Mo3N2 (R-3m)

This crystal was modelled from Hf3N2 (R-3m) by replacing Hf by Mo.

VASP relaxed the cell in PBE, with PBE PAW potentials (N, Mo_sv), a 520 eV cutoff, Gaussian smearing of 0.1 eV. That geometry also served for LAK (VASP). A copy was also relaxed with the machine-learned potential PET-MAD-S 1.6.

Computing times, on virtual CPUs of a shared server
Method | k-points | One run
PBE (VASP) | 13×13×13 | 2.4 min on 1 CPU
LAK (VASP) | 13×13×13 | 2 min on 4 CPUs
PET-MAD-S 1.6 | n/a | 1.1 s on 1 CPU
One run is the wall time to compute the 5-atom cell from scratch, at fixed geometry with those k-points, plus any analysis of its bands, orbitals and charges, which differs between methods.

A machine-learned potential finds that this structure, once disturbed, distorts and gains at least 64 meV per atom. The density of states is a broadened average over interpolated bands, and can be 20% or more from the value at the Fermi level itself.

Trigonal, R-3m (No. 166, hexagonal axes), with a = 2.833 Å, c = 24.569 Å
N 6c (0, 0, 0.3935)
Mo 6c (0, 0, 0.2168), 3a (0, 0, 0)

Property | Method and value
Formation energy (eV/atom) | PBE gives −0.096, PET-MAD-S 1.6 gives −0.196
Volume per atom (Å³) | PBE gives 11.39, PET-MAD-S 1.6 gives 11.22
Density of states at E_F (states/eV per atom) | PBE gives 0.72, LAK gives 0.64

It has no band gap in PBE, and the states at the Fermi level are mainly Mo d.

At 0 K, PET-MAD-S 1.6 finds it unstable, with imaginary vibration at the zone centre (down to 52i cm⁻¹).